Relaxed structures: TiW2HfSi4

The amount of Ge in TiW2HfSi4 was varied, by putting it in place of one Si atom (next to 2 Hf, 6 Si, 1 Ti and 3 W) in cells of 32, 16 and 8 atoms. In each cell the atoms and the lattice relaxed.

Ge substituting for Si (next to 2 Hf, 6 Si, 1 Ti and 3 W) in TiW2HfSi4 (Pmm2), 6.25% Ge, relaxed in r2SCAN (VASP) (doubtful: the cells may differ in a second way, such as a distortion that only some of them made, so their differences needn't come from the stated change):
32
Lattice="-6.0825 0.0039 -5.2478 6.0825 0.0039 -5.2478 0 -7.8229 0.0061" pbc="T T T"
Ti 1.521 -7.788 -8.015
Ti -1.514 -7.713 -8.041
W -1.51 -3.999 -8.039
W 1.521 -3.939 -8.011
Si -3.028 -2.04 -7.318
Si -0.035 -2.035 -7.285
Si 3.076 -2.035 -7.285
Si -3.031 -5.777 -7.109
Si 0.031 -5.776 -7.098
Si 3.011 -5.776 -7.098
W -3.033 -3.801 -5.435
W 0.004 -3.821 -5.421
W 3.038 -3.821 -5.421
Hf -3.029 -0.101 -5.434
Hf 0.003 -0.079 -5.413
Hf 3.038 -0.079 -5.413
Ge -4.562 -5.782 -4.572
Si -1.521 -5.741 -4.635
Si 1.521 -5.743 -4.587
Si 4.562 -5.741 -4.635
Si -4.562 -2.068 -4.411
Si -1.516 -2.07 -4.39
Si 1.521 -2.07 -4.394
Si 4.557 -2.07 -4.39
Ti -1.528 -7.717 -2.794
Ti 1.521 -7.74 -2.79
W -1.531 -4.003 -2.791
W 1.521 -3.987 -2.779
Si -0.014 -2.044 -2.07
Si -0.01 -5.781 -1.862
W -0.009 -3.805 -0.188
Hf -0.012 -0.105 -0.186

Ge substituting for Si (next to 2 Hf, 6 Si, 1 Ti and 3 W) in TiW2HfSi4 (Pmm2), 6.25% Ge, relaxed in LDA (VASP) (doubtful: the cells may differ in a second way, such as a distortion that only some of them made, so their differences needn't come from the stated change):
32
Lattice="-5.9262 0.0009 -5.1487 5.9262 0.0009 -5.1487 0 -7.9109 0.0013" pbc="T T T"
Ti -1.478 -7.881 -7.891
Ti 1.482 -7.909 -7.874
W -1.474 -3.984 -7.887
W 1.482 -3.958 -7.872
Si -2.948 -5.861 -7.05
Si -2.958 -2.049 -7.117
Si -0.011 -2.046 -7.095
Si 2.974 -2.046 -7.095
Si 0.011 -5.859 -7.03
Si 2.952 -5.859 -7.03
W -2.954 -3.908 -5.333
W 0.004 -3.922 -5.322
W 2.959 -3.922 -5.322
Hf -2.952 -0.04 -5.33
Hf 0.003 -0.025 -5.313
Hf 2.96 -0.025 -5.313
Si -1.476 -5.824 -4.463
Si 4.439 -5.824 -4.463
Ge -4.445 -5.857 -4.446
Si 1.482 -5.825 -4.438
Si -4.445 -2.079 -4.385
Si -1.475 -2.081 -4.376
Si 1.482 -2.081 -4.373
Si 4.438 -2.081 -4.376
Ti -1.485 -7.882 -2.742
Ti 1.482 -7.884 -2.743
W -1.489 -3.985 -2.738
W 1.482 -3.984 -2.73
Si -0.005 -2.05 -1.969
Si -0.015 -5.862 -1.901
W -0.009 -3.909 -0.184
Hf -0.011 -0.041 -0.181

Ge substituting for Si (next to 2 Hf, 6 Si, 1 Ti and 3 W) in TiW2HfSi4 (Pmm2), 12.5% Ge, relaxed in r2SCAN (VASP) (doubtful: the cells may differ in a second way, such as a distortion that only some of them made, so their differences needn't come from the stated change):
16
Lattice="-3.0383 0.0015 -5.2543 3.0383 0.0015 -5.2543 0 -7.8443 0.0023" pbc="T T T"
Si -0.095 -2.045 -7.287
Si 0.084 -5.792 -7.144
W 0.009 -3.838 -5.439
Hf 0.011 -0.075 -5.435
Si 1.519 -5.759 -4.639
Ge -1.519 -5.796 -4.527
Si -1.519 -2.075 -4.483
Si 1.519 -2.079 -4.387
Ti 1.519 -7.707 -2.796
W 1.519 -4.049 -2.791
W -1.519 -3.878 -2.772
Ti -1.519 -0.046 -2.781
Si 0.095 -2.047 -2.033
Si -0.084 -5.793 -1.89
W -0.009 -3.839 -0.184
Hf -0.011 -0.076 -0.18

Ge substituting for Si (next to 2 Hf, 6 Si, 1 Ti and 3 W) in TiW2HfSi4 (Pmm2), 12.5% Ge, relaxed in LDA (VASP) (doubtful: the cells may differ in a second way, such as a distortion that only some of them made, so their differences needn't come from the stated change):
16
Lattice="-2.9763 0.0001 -5.1366 2.9763 0.0001 -5.1366 0 -7.9186 0.0001" pbc="T T T"
Si -0.053 -2.051 -7.101
Si 0.045 -5.864 -7.016
W 0.007 -3.905 -5.315
Hf 0.009 -0.045 -5.309
Si 1.488 -5.828 -4.485
Ge -1.488 -5.861 -4.425
Si -1.488 -2.08 -4.39
Si 1.488 -2.086 -4.336
Ti 1.488 -7.851 -2.734
W 1.488 -4.034 -2.727
W -1.488 -3.933 -2.714
Ti -1.488 -0.024 -2.722
Si 0.053 -2.051 -1.964
Si -0.045 -5.864 -1.88
W -0.007 -3.905 -0.178
Hf -0.009 -0.045 -0.173

Ge substituting for Si (next to 2 Hf, 6 Si, 1 Ti and 3 W) in TiW2HfSi4 (Pmm2), 25% Ge, relaxed in r2SCAN (VASP) (doubtful: the cells may differ in a second way, such as a distortion that only some of them made, so their differences needn't come from the stated change):
8
Lattice="-3.0466 0 0 0 0.0036 -5.2739 0 -7.8581 0.0055" pbc="T T T"
Ge -1.523 -5.8 -4.634
Si -1.523 -2.078 -4.398
Ti -1.523 -7.786 -2.794
W -1.523 -3.991 -2.786
Si 0 -2.054 -2.075
Si 0 -5.798 -1.858
W 0 -3.786 -0.197
Hf 0 -0.126 -0.191

Ge substituting for Si (next to 2 Hf, 6 Si, 1 Ti and 3 W) in TiW2HfSi4 (Pmm2), 25% Ge, relaxed in LDA (VASP) (doubtful: the cells may differ in a second way, such as a distortion that only some of them made, so their differences needn't come from the stated change):
8
Lattice="-2.9847 0 0 0 0 -5.157 0 -7.9243 0" pbc="T T T"
Ge -1.492 -5.86 -4.495
Si -1.492 -2.083 -4.35
Ti -1.492 -7.894 -2.735
W -1.492 -3.997 -2.729
Si 0 -2.056 -1.993
Si 0 -5.862 -1.866
W 0 -3.87 -0.187
Hf 0 -0.075 -0.181
